Crystal record: Mg4AlSn (P4/mmm)

This crystal was derived from Mg4GaSn (P4/mmm) by replacing Ga by Al.

Method
We optimised the atoms and lattice with plane-wave r2SCAN in our DFT code, keeping the symmetry. For comparison we relaxed it with the hybrid HSE06 (our DFT code).

Computing times, on virtual CPUs of a shared AMD EPYC server
Method | k-points | One run
r2SCAN (our DFT code) | 8×8×6 | 49 s on 1 CPU
r2SCAN+SOC (VASP) | 8×8×6 | not given
rMS-RPBEl (VASP) | 8×8×6 | not given
HSE06 (our DFT code) | 8×8×6 | 91 s on 6 CPUs
One run is the wall time to compute the 6-atom cell from scratch, at fixed geometry with those k-points, plus any analysis of its bands, orbitals and charges, which differs between methods.

The plasma energy is the unscreened one, from the bands' slopes on the Fermi surface, which was sampled on a fine grid of its own, and not on the k-mesh. It is not the plasmon's energy, which is shifted by transitions between bands. Among metals that have been measured, Drude fits to optical data mostly come within 10% of such values for simple and noble metals. They are up to about 40% lower for transition metals and their compounds, and lower still for strongly correlated ones. The mean over directions is a root mean square. The resistivity is only the part that phonons cause in a perfect, ordered crystal, by the Boltzmann equation with harmonic phonons and no thermal expansion. In tests, half of 74 compounds measured 1.1 to 2 times r2SCAN's value, or 1.2 to 2.1 times PBEsol's, in part from their defects. A quarter measured more, carbides often several times as much, and a few about a third less than was computed. The mean over directions is the inverse of the mean conductivity, and is near a polycrystal's value. HSE06 tends to make a metal's bands too wide and its moments too large, so a GGA is often nearer to measurement.

Structure
The crystal is tetragonal (P4/mmm). Its primitive cell in extended XYZ format, in Å:
6
Lattice="4.7137 0 0 0 4.7137 0 0 0 6.7609" pbc="T T T"
Mg 0 2.357 1.641
Mg 0 2.357 5.12
Mg 2.357 0 1.641
Mg 2.357 0 5.12
Al 0 0 0
Sn 2.357 2.357 3.38

Stability
At 0 K, r2SCAN finds no imaginary vibration in a supercell of 108 atoms.

Properties
Method | Formation energy (eV/atom) | Volume per atom (Å³) | Resistivity from phonons at 300 K (mean over directions), in μΩ cm | Drude plasma energy (mean over directions), in eV
r2SCAN | −0.048 | 25.04 | 15.4 | 4.40
HSE06 | −0.039 | 25.15 | n/a | n/a

It has no band gap in r2SCAN, and the states at the Fermi level are mainly Al p and Sn p. It has none in HSE06 either.